Relaxed structures: In4Te2SeS

Sheets with different numbers of (100) layers were taken from layered In4Te2SeS, stacked as in the bulk. Indices refer to the conventional cell of the ordered crystal (Cm). On the hexagonal axes of the simpler crystal in which S and Se aren't told apart, (100) is of the type {0001}. Each sheet stands free in vacuum, and its atoms and in-plane lattice relaxed.

A sheet of In4Te2SeS (Cm), 1 layer, relaxed in PBE+D3(BJ) (GPAW):
8
Lattice="7.1297 0 0 0 4.1195 0 0 0 18.5014" pbc="T T F"
Se 0.012 0 6.471
S 3.576 2.06 6.646
In 2.414 0 7.704
In 5.927 2.06 7.704
In 2.396 0 10.489
In 5.95 2.06 10.486
Te 0.015 0 11.983
Te 3.578 2.06 11.996

A sheet of In4Te2SeS (Cm), 2 layers, relaxed in PBE+D3(BJ) (GPAW):
16
Lattice="7.1358 0 0 0 4.123 0 0 0 26.9107" pbc="T T F"
Se 0.012 0 6.466
S 3.582 2.062 6.629
In 2.421 0 7.684
In 5.929 2.062 7.694
In 2.409 0 10.469
In 5.949 2.062 10.478
Te 0.025 0 11.957
Te 3.575 2.062 11.986
Se 5.971 2.062 14.913
S 2.403 0 15.059
In 4.747 0 16.131
In 1.248 2.062 16.123
In 4.773 0 18.912
In 1.231 2.062 18.91
Te 2.402 0 20.425
Te 5.978 2.062 20.396
